Relaxed structures: PdAu

The Pd and Au atoms of PdAu were arranged in different patterns on the sites that they share. All patterns used one cell of 8 atoms, and the atoms and the lattice relaxed.

PdAu (P4/mmm), relaxed in r2SCAN (VASP):
{"group": "P4/mmm", "cell": {"a": 2.835, "c": 4.034}, "sites": [["Au", "1a", 0, 0, 0], ["Pd", "1d", 0.5, 0.5, 0.5]]}

PdAu (P4/mmm), relaxed in PBEsol (VASP):
{"group": "P4/mmm", "cell": {"a": 2.803, "c": 3.995}, "sites": [["Au", "1a", 0, 0, 0], ["Pd", "1d", 0.5, 0.5, 0.5]]}

PdAu (Imma), relaxed in r2SCAN (VASP):
{"group": "Imma", "cell": {"a": 5.695, "b": 8.024, "c": 5.683}, "sites": [["Au", "4a", 0, 0, 0], ["Au", "4d", 0.25, 0.25, 0.75], ["Pd", "4b", 0, 0, 0.5], ["Pd", "4c", 0.25, 0.25, 0.25]]}

PdAu (Imma), relaxed in PBEsol (VASP):
{"group": "Imma", "cell": {"a": 5.637, "b": 7.922, "c": 5.629}, "sites": [["Au", "4a", 0, 0, 0], ["Au", "4c", 0.25, 0.25, 0.25], ["Pd", "4b", 0, 0, 0.5], ["Pd", "4d", 0.25, 0.25, 0.75]]}

PdAu (Fd-3m), relaxed in r2SCAN (VASP):
{"group": "Fd-3m", "origin": 2, "cell": {"a": 8.041}, "sites": [["Au", "16d", 0, 0, 0.5], ["Pd", "16c", 0, 0, 0]]}

PdAu (Fd-3m), relaxed in PBEsol (VASP):
{"group": "Fd-3m", "origin": 2, "cell": {"a": 7.955}, "sites": [["Au", "16d", 0, 0, 0.5], ["Pd", "16c", 0, 0, 0]]}
